Relaxed structures: LaRh2P2

Films of LaRh2P2 with (100) faces were cut to different thicknesses. Each has the bulk's composition, and bare surfaces. The in-plane lattice was held at the bulk's, and all atoms relaxed.

LaRh2P2 (P4/nmm), relaxed in PBEsol:
{"group": "P4/nmm", "origin": 2, "cell": {"a": 4.15, "c": 9.567}, "sites": [["La", "2c", 0.25, 0.25, 0.7428], ["P", "2b", 0.25, 0.75, 0.5], ["P", "2c", 0.25, 0.25, 0.1373], ["Rh", "2a", 0.25, 0.75, 0], ["Rh", "2c", 0.25, 0.25, 0.3879]]}

LaRh2P2 (P4/nmm), relaxed in r2SCAN+SOC:
{"group": "P4/nmm", "origin": 2, "cell": {"a": 4.2, "c": 9.611}, "sites": [["La", "2c", 0.25, 0.25, 0.7426], ["P", "2b", 0.25, 0.75, 0.5], ["P", "2c", 0.25, 0.25, 0.1373], ["Rh", "2a", 0.25, 0.75, 0], ["Rh", "2c", 0.25, 0.25, 0.3904]]}

The (100) surface of LaRh2P2 (P4/nmm), 6.2 Å film, relaxed in r2SCAN:
15
Lattice="4.1992 0 0 0 9.6145 0 0 0 17.1505" pbc="T T F"
P 4.198 4.715 6.294
La 2.098 2.495 6.425
P 2.098 8.536 6.526
Rh 2.098 5.79 6.572
Rh 4.198 9.545 6.769
Rh 2.098 0.133 8.575
P 4.198 1.342 8.575
Rh 4.198 3.716 8.575
P 2.098 4.706 8.575
La 4.198 7.094 8.575
Rh 4.198 9.545 10.381
Rh 2.098 5.79 10.579
P 2.098 8.536 10.624
La 2.098 2.495 10.725
P 4.198 4.715 10.857

The (100) surface of LaRh2P2 (P4/nmm), 6.2 Å film, relaxed in PBEsol:
15
Lattice="4.1505 0 0 0 9.5658 0 0 0 17.1505" pbc="T T F"
P 4.149 4.691 6.325
La 2.074 2.473 6.471
Rh 2.074 5.811 6.565
P 2.074 8.436 6.552
Rh 4.149 9.485 6.772
Rh 2.074 0.118 8.575
P 4.149 1.341 8.575
Rh 4.149 3.712 8.575
P 2.074 4.725 8.575
La 4.149 7.068 8.575
Rh 4.149 9.485 10.379
Rh 2.074 5.811 10.585
P 2.074 8.436 10.599
La 2.074 2.473 10.679
P 4.149 4.691 10.825

The (100) surface of LaRh2P2 (P4/nmm), 6.2 Å film, relaxed in r2SCAN+SOC:
15
Lattice="4.2006 0 0 0 9.6112 0 0 0 17.1505" pbc="T T F"
P 4.199 4.715 6.294
La 2.099 2.494 6.427
P 2.099 8.533 6.525
Rh 2.099 5.789 6.569
Rh 4.199 9.54 6.769
Rh 2.099 0.131 8.575
P 4.199 1.341 8.575
Rh 4.199 3.716 8.575
P 2.099 4.705 8.575
La 4.199 7.09 8.575
Rh 4.199 9.54 10.381
Rh 2.099 5.789 10.581
P 2.099 8.533 10.626
La 2.099 2.494 10.723
P 4.199 4.715 10.857

The (100) surface of LaRh2P2 (P4/nmm), 8.3 Å film, relaxed in r2SCAN:
20
Lattice="4.1992 0 0 0 9.6145 0 0 0 19.2258" pbc="T T F"
P 4.198 4.652 6.248
Rh 2.098 5.73 6.421
La 2.098 2.421 6.493
P 2.098 8.646 6.502
Rh 4.198 9.581 6.841
La 4.198 7.06 8.413
P 2.098 4.772 8.493
Rh 4.198 3.74 8.562
Rh 2.098 0.052 8.657
P 4.198 1.35 8.687
P 2.098 8.265 10.539
Rh 4.198 9.563 10.569
P 4.198 4.842 10.732
Rh 2.098 5.874 10.664
La 2.098 2.555 10.813
Rh 2.098 0.034 12.385
P 4.198 0.969 12.723
La 4.198 7.193 12.733
Rh 4.198 3.884 12.804
P 2.098 4.962 12.977

The (100) surface of LaRh2P2 (P4/nmm), 8.3 Å film, relaxed in PBEsol:
20
Lattice="4.1505 0 0 0 9.5658 0 0 0 19.2258" pbc="T T F"
P 4.149 4.679 6.304
La 2.074 2.417 6.547
Rh 2.074 5.796 6.46
P 2.074 8.509 6.54
Rh 4.149 9.504 6.842
P 2.074 4.772 8.504
La 4.149 7.037 8.462
Rh 4.149 3.721 8.561
Rh 2.074 0.042 8.655
P 4.149 1.339 8.676
P 2.074 8.227 10.55
Rh 4.149 9.524 10.571
P 4.149 4.794 10.722
Rh 2.074 5.845 10.665
La 2.074 2.529 10.764
Rh 2.074 0.062 12.384
P 4.149 1.057 12.685
La 4.149 7.149 12.679
Rh 4.149 3.77 12.765
P 2.074 4.887 12.922

The (100) surface of LaRh2P2 (P4/nmm), 8.3 Å film, relaxed in r2SCAN+SOC:
20
Lattice="4.2006 0 0 0 9.6112 0 0 0 19.2258" pbc="T T F"
P 4.199 4.653 6.248
Rh 2.099 5.729 6.421
La 2.099 2.424 6.492
P 2.099 8.642 6.503
Rh 4.199 9.578 6.841
La 4.199 7.056 8.412
P 2.099 4.769 8.493
Rh 4.199 3.739 8.563
Rh 2.099 0.052 8.657
P 4.199 1.35 8.686
P 2.099 8.261 10.54
Rh 4.199 9.559 10.569
P 4.199 4.842 10.733
Rh 2.099 5.872 10.662
La 2.099 2.555 10.814
Rh 2.099 0.033 12.385
P 4.199 0.97 12.723
La 4.199 7.188 12.733
Rh 4.199 3.883 12.804
P 2.099 4.958 12.978

The (100) surface of LaRh2P2 (P4/nmm), 10.4 Å film, relaxed in r2SCAN:
25
Lattice="4.1992 0 0 0 9.6145 0 0 0 21.301" pbc="T T F"
P 4.197 4.68 6.188
Rh 2.098 5.768 6.371
La 2.098 2.427 6.458
P 2.098 8.641 6.519
Rh 4.197 9.538 6.871
P 2.098 4.813 8.436
Rh 4.197 3.747 8.471
La 4.197 7.067 8.476
Rh 2.098 0.033 8.712
P 4.197 1.332 8.671
Rh 4.197 0.03 10.651
La 2.098 2.571 10.651
P 4.197 4.797 10.651
Rh 2.098 5.845 10.651
P 2.098 8.28 10.651
Rh 2.098 0.033 12.589
P 4.197 1.332 12.63
Rh 4.197 3.747 12.83
La 4.197 7.067 12.825
P 2.098 4.813 12.865
Rh 4.197 9.538 14.43
La 2.098 2.427 14.843
P 2.098 8.641 14.782
Rh 2.098 5.768 14.93
P 4.197 4.68 15.113

The (100) surface of LaRh2P2 (P4/nmm), 10.4 Å film, relaxed in PBEsol:
25
Lattice="4.1505 0 0 0 9.5658 0 0 0 21.301" pbc="T T F"
P 4.149 4.701 6.256
Rh 2.074 5.82 6.427
La 2.074 2.417 6.519
P 2.074 8.515 6.557
Rh 4.149 9.464 6.884
Rh 4.149 3.717 8.486
P 2.074 4.799 8.464
La 4.149 7.039 8.521
Rh 2.074 0.031 8.717
P 4.149 1.321 8.678
Rh 4.149 0.023 10.651
La 2.074 2.543 10.651
P 4.149 4.752 10.651
Rh 2.074 5.819 10.651
P 2.074 8.235 10.651
Rh 2.074 0.031 12.584
P 4.149 1.321 12.623
Rh 4.149 3.717 12.815
P 2.074 4.799 12.837
La 4.149 7.039 12.78
Rh 4.149 9.464 14.417
P 2.074 8.515 14.744
La 2.074 2.417 14.782
Rh 2.074 5.82 14.874
P 4.149 4.701 15.045

The (100) surface of LaRh2P2 (P4/nmm), 10.4 Å film, relaxed in r2SCAN+SOC:
25
Lattice="4.2006 0 0 0 9.6112 0 0 0 21.301" pbc="T T F"
P 4.199 4.682 6.186
Rh 2.099 5.767 6.372
La 2.099 2.429 6.457
P 2.099 8.634 6.519
Rh 4.199 9.533 6.871
P 2.099 4.811 8.436
Rh 4.199 3.746 8.47
La 4.199 7.064 8.477
Rh 2.099 0.033 8.712
P 4.199 1.332 8.67
Rh 4.199 0.031 10.651
La 2.099 2.569 10.651
P 4.199 4.794 10.651
Rh 2.099 5.842 10.651
P 2.099 8.277 10.651
Rh 2.099 0.033 12.589
P 4.199 1.332 12.631
Rh 4.199 3.746 12.831
La 4.199 7.064 12.824
P 2.099 4.811 12.865
Rh 4.199 9.533 14.43
La 2.099 2.429 14.844
P 2.099 8.634 14.782
Rh 2.099 5.767 14.929
P 4.199 4.682 15.115

The (100) surface of LaRh2P2 (P4/nmm), 12.5 Å film, relaxed in r2SCAN:
30
Lattice="4.1992 0 0 0 9.6145 0 0 0 23.3763" pbc="T T F"
P 4.197 4.646 6.14
Rh 2.098 5.719 6.313
La 2.098 2.407 6.442
P 2.098 8.664 6.548
Rh 4.197 9.555 6.906
Rh 4.197 3.734 8.431
P 2.098 4.795 8.39
La 4.197 7.054 8.432
Rh 2.098 0.034 8.748
P 4.197 1.343 8.706
P 4.197 4.764 10.594
Rh 2.098 5.832 10.571
Rh 4.197 0.035 10.706
La 2.098 2.549 10.698
P 2.098 8.281 10.657
P 4.197 1.334 12.719
La 4.197 7.066 12.679
Rh 2.098 9.58 12.67
Rh 4.197 3.783 12.805
P 2.098 4.85 12.783
Rh 4.197 9.58 14.629
P 2.098 8.271 14.67
La 2.098 2.56 14.944
Rh 2.098 5.88 14.945
P 4.197 4.82 14.986
Rh 2.098 0.06 16.471
P 4.197 0.951 16.828
La 4.197 7.207 16.934
Rh 4.197 3.895 17.063
P 2.098 4.968 17.237

The (100) surface of LaRh2P2 (P4/nmm), 12.5 Å film, relaxed in PBEsol:
30
Lattice="4.1505 0 0 0 9.5658 0 0 0 23.3763" pbc="T T F"
P 4.149 4.69 6.228
Rh 2.073 5.803 6.386
La 2.073 2.405 6.517
P 2.073 8.537 6.595
Rh 4.149 9.485 6.925
P 2.073 4.793 8.425
Rh 4.149 3.714 8.459
La 4.149 7.037 8.501
P 4.149 1.336 8.72
Rh 2.073 0.039 8.759
P 4.149 4.732 10.608
Rh 2.073 5.818 10.587
Rh 4.149 0.03 10.712
La 2.073 2.528 10.7
P 2.073 8.236 10.668
P 4.149 1.329 12.708
La 4.149 7.038 12.677
Rh 2.073 9.536 12.665
Rh 4.149 3.748 12.789
P 2.073 4.834 12.768
Rh 4.149 9.527 14.617
P 2.073 8.229 14.656
La 2.073 2.529 14.876
Rh 2.073 5.852 14.917
P 4.149 4.772 14.951
Rh 2.073 0.081 16.452
P 4.149 1.029 16.781
La 4.149 7.161 16.859
Rh 4.149 3.763 16.991
P 2.073 4.876 17.148

The (100) surface of LaRh2P2 (P4/nmm), 12.5 Å film, relaxed in r2SCAN+SOC:
30
Lattice="4.2006 0 0 0 9.6112 0 0 0 23.3763" pbc="T T F"
P 4.199 4.648 6.139
Rh 2.098 5.721 6.313
La 2.098 2.409 6.442
P 2.098 8.657 6.549
Rh 4.199 9.55 6.904
Rh 4.199 3.734 8.431
P 2.098 4.795 8.39
La 4.199 7.052 8.433
Rh 2.098 0.034 8.746
P 4.199 1.343 8.704
P 4.199 4.762 10.594
Rh 2.098 5.83 10.571
Rh 4.199 0.035 10.706
La 2.098 2.547 10.697
P 2.098 8.278 10.656
P 4.199 1.333 12.72
La 4.199 7.064 12.679
Rh 2.098 9.576 12.671
Rh 4.199 3.781 12.805
P 2.098 4.849 12.783
Rh 4.199 9.577 14.63
P 2.098 8.268 14.672
La 2.098 2.559 14.943
Rh 2.098 5.878 14.945
P 4.199 4.817 14.987
Rh 2.098 0.061 16.472
P 4.199 0.954 16.827
La 4.199 7.202 16.935
Rh 4.199 3.89 17.063
P 2.098 4.963 17.238
